Crystal record: VSi4C5 (P3m1)

This crystal was built from TiSi4C5 (P3m1; itself made from SiC by substitution) by replacing Ti by V.

PBEsol: plane-wave DFT (VASP), gave the structure
PET-OMat-S: machine-learned potential, relaxed for itself

Computing times, on virtual CPUs of a shared server
Method | k-points | One run
PBEsol (VASP) | 12×12×3 | 3.6 min on 2 CPUs
PET-OMat-S | n/a | under 1 s on 1 CPU
One run is the wall time to compute the 10-atom cell from scratch, at fixed geometry with those k-points, plus any analysis of its bands, orbitals and charges, which differs between methods.

The density of states is a broadened average over interpolated bands, and can be 20% or more from the value at the Fermi level itself. The formation energy's elemental references include diamond-cubic C. Bulk VSi4C5 was computed with parallel spins. At its relaxed geometry under PBEsol, the lower of two antiparallel starts ends within 15 meV per magnetic atom, so the true order is left open.

Formation energy (eV/atom): PBEsol gives −0.117, PET-OMat-S gives −0.123
Spin moment per atom (μB): PBEsol gives 0.05
Volume per atom (Å³): PBEsol gives 10.55, PET-OMat-S gives 10.73
Bulk modulus (GPa): PET-OMat-S gives 203
Density of states at E_F (states/eV per atom): PBEsol gives 0.26

It has no band gap in PBEsol, and the states at the Fermi level are mainly V d.

At 0 K, PET-OMat-S finds no imaginary vibration in a supercell of 40 atoms.

The crystal is trigonal (P3m1). Its primitive cell in extended XYZ format, in Å:
10
Lattice="1.5413 -2.6696 0 -3.0825 0 0 0 0 -12.8185" pbc="T T T"
C -1.541 -0.89 -0.686
C 0 0 -8.233
C 0 -1.78 -10.986
C -1.541 -0.89 -5.731
C 0 -1.78 -3.208
Si -1.541 -0.89 -7.641
Si -1.541 -0.89 -2.588
Si 0 -1.78 -0.064
Si 0 -1.78 -5.112
V 0 0 -10.228